Trigonal Pb2ZnSTe2 from first principles

Pb2ZnSTe2 was modelled from Cd2ZnSTe2 (P3m1; itself made from CdTe by substitution) by replacing Cd by Pb.

Method
The geometry is from PBE (VASP, 450 eV cutoff) under symmetry constraints. Values from the machine-learned potential PET-OMat-S follow a separate relaxation.

Computing times, on virtual CPUs of a shared server
Method | k-points | One run
PBE (VASP) | 6×6×2 | 63 s on 1 CPU
PET-OMat-S | n/a | under 1 s on 1 CPU
One run is the wall time to compute the 6-atom cell from scratch, at fixed geometry with those k-points, plus any analysis of its bands, orbitals and charges, which differs between methods.

The cell's proportions changed by 40% as it relaxed. A machine-learned potential finds that this structure, once disturbed, distorts and gains at least 55 meV per atom. Spin-orbit coupling is left out of the properties listed below, though the crystal holds Pb and Te. The formation energy's elemental references include the S8 molecule. In PBE, the valence edge lies off the points of symmetry and was only roughly located, which at times puts the hole mass 10% or more off.

Structure
The crystal is trigonal (P3m1). Its primitive cell in fractional coordinates:
a, b, c = 4.156, 4.156, 14.467 Å; α, β, γ = 90°, 90°, 120°
S 0.3333 0.6667 0.0364
Zn 0 0 0.0117
Pb 0.6667 0.3333 0.6837
Pb 0.3333 0.6667 0.2934
Te 0 0 0.807
Te 0.6667 0.3333 0.4178

Zn has 3 S at 2.43 and 1 Te at 2.96 Å.

Properties
Property | Method and value
Band gap (eV) | PBE gives 0.94
Formation energy (eV/atom) | PBE gives −0.308, PET-OMat-S gives −0.317
Volume per atom (Å³) | PBE gives 36.07, PET-OMat-S gives 36.01
Harmonic-mean hole mass (m_e) | PBE gives 0.52

In PBE the gap is nearly direct; the valence edge is mainly Te p and S p.

Stability
At 0 K, PET-OMat-S finds a vibration that is very soft or unstable.